Computed properties of V2NbGa2 (P4/mbm)

This crystal was modelled from Ta2NbGa2 (P4/mbm) by replacing Ta by V.

Method
Structure relaxed by r2SCAN in our DFT code. Relaxed separately: the hybrid HSEsol (our DFT code), PBEsol (our DFT code) and the machine-learned potential PET-OMat-S.

Computing times, on virtual CPUs of a shared AMD EPYC server
Method | k-points | One run
r2SCAN (our DFT code) | 5×5×10 | 56 s on 1 CPU
PBEsol (our DFT code) | 5×5×10 | 27 s on 1 CPU
LAK (VASP) | 5×5×10 | not given
SCAN+rVV10 (VASP) | 5×5×10 | not given
HSEsol (our DFT code) | 5×5×10 | 50 s on 6 CPUs
PET-OMat-S | n/a | under 1 s on 1 CPU
One run is the wall time to compute the 10-atom cell from scratch, at fixed geometry with those k-points, plus any analysis of its bands, orbitals and charges, which differs between methods.

HSEsol tends to make a metal's bands too wide and its moments too large, so a GGA is often nearer to measurement. HSEsol is HSE06's screened hybrid on PBEsol in place of PBE. The density of states is a broadened average over interpolated bands, and can be 20% or more from the value at the Fermi level itself.

Structure
{"space_group": "P4/mbm (No. 127)", "abc_angstrom": [6.781, 6.781, 3.238], "angles": [90, 90, 90], "sites": [["Ga", "4h", 0.1263, 0.3737, 0.5], ["Nb", "2b", 0, 0, 0.5], ["V", "4g", 0.3253, 0.1747, 0]]}

Properties
Property | r2SCAN | HSEsol | PBEsol | PET-OMat-S
Formation energy (eV/atom) | −0.244 | n/a | −0.218 | −0.171
Volume per atom (Å³) | 14.89 | 14.41 | 14.62 | 15.23
Bulk modulus (GPa) | 172 | n/a | n/a | 156
Density of states at E_F (states/eV per atom) | 0.48 | 0.34 | 0.52 | n/a
Shear modulus (GPa) | 79 | n/a | n/a | 40
Debye temperature from elasticity (K) | 440 | n/a | n/a | 319
Highest phonon at Γ (cm⁻¹) | n/a | n/a | 349 | 330

It has no band gap in r2SCAN, and the states at the Fermi level are mainly V d. It has none in HSEsol either.

Stability
At 0 K, PET-OMat-S finds it unstable, with imaginary vibration in a supercell of 20 atoms (down to 25i cm⁻¹).